Relaxed structures: Hf2TiVO8

One point defect at a time was put into Hf2TiVO8: O vacancy (next to 2 Hf and 1 V); Hf vacancy (site 2 of 2); V-on-Hf antisite (site 2 of 2). The perfect cell has 36 atoms. Its lattice was held, and the atoms relaxed.

Hf2TiVO8 (Pmmm), spin-polarized, relaxed in r2SCAN+D3(BJ)-ATM:
{"group": "Pmmm", "cell": {"a": 3.108, "b": 6.557, "c": 6.637}, "sites": [["Hf", "1b", 0.5, 0, 0], ["Hf", "1h", 0.5, 0.5, 0.5], ["O", "2m", 0, 0.2058, 0], ["O", "2n", 0, 0.2914, 0.5], ["O", "2s", 0.5, 0, 0.3151], ["O", "2t", 0.5, 0.5, 0.188], ["Ti", "1e", 0, 0.5, 0], ["V", "1c", 0, 0, 0.5]]}

A neutral O vacancy (next to 2 Hf and 1 V) in Hf2TiVO8 (Pmmm), 36-atom cell, spin-polarized, relaxed in r2SCAN:
{"group": "Pmm2", "cell": {"a": 6.651, "b": 9.335, "c": 6.567}, "sites": [["Hf", "1b", 0, 0.5, 0.0068], ["Hf", "1d", 0.5, 0.5, 0.452], ["Hf", "2g", 0, 0.1662, 0.9928], ["Hf", "2h", 0.5, 0.187, 0.5493], ["O", "1a", 0, 0, 0.202], ["O", "1a", 0, 0, 0.7887], ["O", "1c", 0.5, 0, 0.6865], ["O", "2f", 0.1877, 0.5, 0.4875], ["O", "2f", 0.3128, 0.5, 0.0344], ["O", "2g", 0, 0.3273, 0.2046], ["O", "2g", 0, 0.3377, 0.7922], ["O", "2h", 0.5, 0.3111, 0.3011], ["O", "2h", 0.5, 0.3575, 0.7085], ["O", "4i", 0.1917, 0.165, 0.5], ["O", "4i", 0.3138, 0.1602, 0.988], ["Ti", "1a", 0, 0, 0.4955], ["Ti", "2g", 0, 0.3338, 0.4961], ["V", "1c", 0.5, 0, 0.9755], ["V", "2h", 0.5, 0.334, 0.008]]}

A neutral O vacancy (next to 2 Hf and 1 V) in Hf2TiVO8 (Pmmm), 36-atom cell, spin-polarized, relaxed in PBEsol:
{"group": "Pmm2", "cell": {"a": 6.638, "b": 9.26, "c": 6.584}, "sites": [["Hf", "1b", 0, 0.5, 0.0105], ["Hf", "1d", 0.5, 0.5, 0.446], ["Hf", "2g", 0, 0.1663, 0.9939], ["Hf", "2h", 0.5, 0.1878, 0.5433], ["O", "1a", 0, 0, 0.2025], ["O", "1a", 0, 0, 0.7906], ["O", "1c", 0.5, 0, 0.6875], ["O", "2f", 0.1879, 0.5, 0.4875], ["O", "2f", 0.3149, 0.5, 0.0372], ["O", "2g", 0, 0.3269, 0.2059], ["O", "2g", 0, 0.3384, 0.7939], ["O", "2h", 0.5, 0.3102, 0.2973], ["O", "2h", 0.5, 0.3578, 0.705], ["O", "4i", 0.1916, 0.1644, 0.5014], ["O", "4i", 0.3166, 0.1615, 0.993], ["Ti", "1a", 0, 0, 0.4958], ["Ti", "2g", 0, 0.334, 0.4985], ["V", "1c", 0.5, 0, 0.9671], ["V", "2h", 0.5, 0.3348, 0.0029]]}

A neutral O vacancy (next to 2 Hf and 1 V) in Hf2TiVO8 (Pmmm), 36-atom cell, spin-polarized, relaxed in r2SCAN+D3(BJ)-ATM:
{"group": "Pmm2", "cell": {"a": 6.637, "b": 9.323, "c": 6.557}, "sites": [["Hf", "1b", 0, 0.5, 0.0072], ["Hf", "1d", 0.5, 0.5, 0.4501], ["Hf", "2g", 0, 0.1663, 0.9924], ["Hf", "2h", 0.5, 0.1871, 0.5502], ["O", "1a", 0, 0, 0.2017], ["O", "1a", 0, 0, 0.7884], ["O", "1c", 0.5, 0, 0.6872], ["O", "2f", 0.1878, 0.5, 0.4872], ["O", "2f", 0.3129, 0.5, 0.0361], ["O", "2g", 0, 0.327, 0.2046], ["O", "2g", 0, 0.3379, 0.7921], ["O", "2h", 0.5, 0.3103, 0.3008], ["O", "2h", 0.5, 0.3583, 0.7085], ["O", "4i", 0.1918, 0.165, 0.5], ["O", "4i", 0.3139, 0.1603, 0.9875], ["Ti", "1a", 0, 0, 0.4952], ["Ti", "2g", 0, 0.3338, 0.4961], ["V", "1c", 0.5, 0, 0.9763], ["V", "2h", 0.5, 0.334, 0.0078]]}

A neutral Hf vacancy (site 2 of 2) in Hf2TiVO8 (Pmmm), 36-atom cell, spin-polarized, relaxed in r2SCAN:
{"group": "Pmmm", "cell": {"a": 6.567, "b": 6.651, "c": 9.335}, "sites": [["Hf", "1a", 0, 0, 0], ["Hf", "2q", 0, 0, 0.335], ["Hf", "2t", 0.5, 0.5, 0.3266], ["O", "2j", 0.2077, 0, 0.5], ["O", "2l", 0.2957, 0.5, 0.5], ["O", "2m", 0, 0.3184, 0], ["O", "2o", 0.5, 0.1645, 0], ["O", "4u", 0, 0.3144, 0.3483], ["O", "4v", 0.5, 0.1882, 0.333], ["O", "4w", 0.2002, 0, 0.1679], ["O", "4x", 0.2592, 0.5, 0.1862], ["Ti", "1d", 0.5, 0, 0.5], ["Ti", "2s", 0.5, 0, 0.1709], ["V", "1g", 0, 0.5, 0.5], ["V", "2r", 0, 0.5, 0.1571]]}

A neutral Hf vacancy (site 2 of 2) in Hf2TiVO8 (Pmmm), 36-atom cell, spin-polarized, relaxed in PBEsol:
{"group": "Pmmm", "cell": {"a": 6.584, "b": 6.638, "c": 9.26}, "sites": [["Hf", "1a", 0, 0, 0], ["Hf", "2q", 0, 0, 0.3347], ["Hf", "2t", 0.5, 0.5, 0.3263], ["O", "2j", 0.2078, 0, 0.5], ["O", "2l", 0.2953, 0.5, 0.5], ["O", "2m", 0, 0.3181, 0], ["O", "2o", 0.5, 0.1661, 0], ["O", "4u", 0, 0.3146, 0.3474], ["O", "4v", 0.5, 0.1882, 0.3332], ["O", "4w", 0.2008, 0, 0.1677], ["O", "4x", 0.2592, 0.5, 0.1866], ["Ti", "1d", 0.5, 0, 0.5], ["Ti", "2s", 0.5, 0, 0.1699], ["V", "1g", 0, 0.5, 0.5], ["V", "2r", 0, 0.5, 0.1578]]}

A neutral Hf vacancy (site 2 of 2) in Hf2TiVO8 (Pmmm), 36-atom cell, spin-polarized, relaxed in r2SCAN+D3(BJ)-ATM:
{"group": "Pmmm", "cell": {"a": 6.557, "b": 6.637, "c": 9.323}, "sites": [["Hf", "1a", 0, 0, 0], ["Hf", "2q", 0, 0, 0.3349], ["Hf", "2t", 0.5, 0.5, 0.3264], ["O", "2j", 0.2077, 0, 0.5], ["O", "2l", 0.2953, 0.5, 0.5], ["O", "2m", 0, 0.3182, 0], ["O", "2o", 0.5, 0.1651, 0], ["O", "4u", 0, 0.3144, 0.3479], ["O", "4v", 0.5, 0.1883, 0.3331], ["O", "4w", 0.2004, 0, 0.1678], ["O", "4x", 0.2597, 0.5, 0.1856], ["Ti", "1d", 0.5, 0, 0.5], ["Ti", "2s", 0.5, 0, 0.1706], ["V", "1g", 0, 0.5, 0.5], ["V", "2r", 0, 0.5, 0.1572]]}

A neutral V-on-Hf antisite (site 2 of 2) in Hf2TiVO8 (Pmmm), 36-atom cell, spin-polarized, relaxed in r2SCAN:
{"group": "Pmmm", "cell": {"a": 6.567, "b": 6.651, "c": 9.335}, "sites": [["Hf", "1a", 0, 0, 0], ["Hf", "2q", 0, 0, 0.3329], ["Hf", "2t", 0.5, 0.5, 0.3264], ["O", "2j", 0.2052, 0, 0.5], ["O", "2l", 0.2915, 0.5, 0.5], ["O", "2m", 0, 0.3142, 0], ["O", "2o", 0.5, 0.2001, 0], ["O", "4u", 0, 0.3158, 0.3303], ["O", "4v", 0.5, 0.1876, 0.3325], ["O", "4w", 0.2061, 0, 0.1662], ["O", "4x", 0.2961, 0.5, 0.1562], ["Ti", "1d", 0.5, 0, 0.5], ["Ti", "2s", 0.5, 0, 0.1662], ["V", "1f", 0.5, 0.5, 0], ["V", "1g", 0, 0.5, 0.5], ["V", "2r", 0, 0.5, 0.1632]]}

A neutral V-on-Hf antisite (site 2 of 2) in Hf2TiVO8 (Pmmm), 36-atom cell, spin-polarized, relaxed in PBEsol:
{"group": "Pmmm", "cell": {"a": 6.584, "b": 6.638, "c": 9.26}, "sites": [["Hf", "1a", 0, 0, 0], ["Hf", "2q", 0, 0, 0.3328], ["Hf", "2t", 0.5, 0.5, 0.3268], ["O", "2j", 0.2047, 0, 0.5], ["O", "2l", 0.2937, 0.5, 0.5], ["O", "2m", 0, 0.312, 0], ["O", "2o", 0.5, 0.1943, 0], ["O", "4u", 0, 0.3196, 0.3288], ["O", "4v", 0.5, 0.1881, 0.3327], ["O", "4w", 0.2053, 0, 0.1668], ["O", "4x", 0.2987, 0.5, 0.1504], ["Ti", "1d", 0.5, 0, 0.5], ["Ti", "2s", 0.5, 0, 0.1634], ["V", "1f", 0.5, 0.5, 0], ["V", "1g", 0, 0.5, 0.5], ["V", "2r", 0, 0.5, 0.1602]]}

A neutral V-on-Hf antisite (site 2 of 2) in Hf2TiVO8 (Pmmm), 36-atom cell, spin-polarized, relaxed in r2SCAN+D3(BJ)-ATM:
{"group": "Pmmm", "cell": {"a": 6.557, "b": 6.637, "c": 9.323}, "sites": [["Hf", "1a", 0, 0, 0], ["Hf", "2q", 0, 0, 0.3329], ["Hf", "2t", 0.5, 0.5, 0.3264], ["O", "2j", 0.2053, 0, 0.5], ["O", "2l", 0.2914, 0.5, 0.5], ["O", "2m", 0, 0.3142, 0], ["O", "2o", 0.5, 0.2003, 0], ["O", "4u", 0, 0.3157, 0.3304], ["O", "4v", 0.5, 0.1876, 0.3324], ["O", "4w", 0.2062, 0, 0.1662], ["O", "4x", 0.2959, 0.5, 0.1562], ["Ti", "1d", 0.5, 0, 0.5], ["Ti", "2s", 0.5, 0, 0.1661], ["V", "1f", 0.5, 0.5, 0], ["V", "1g", 0, 0.5, 0.5], ["V", "2r", 0, 0.5, 0.1633]]}
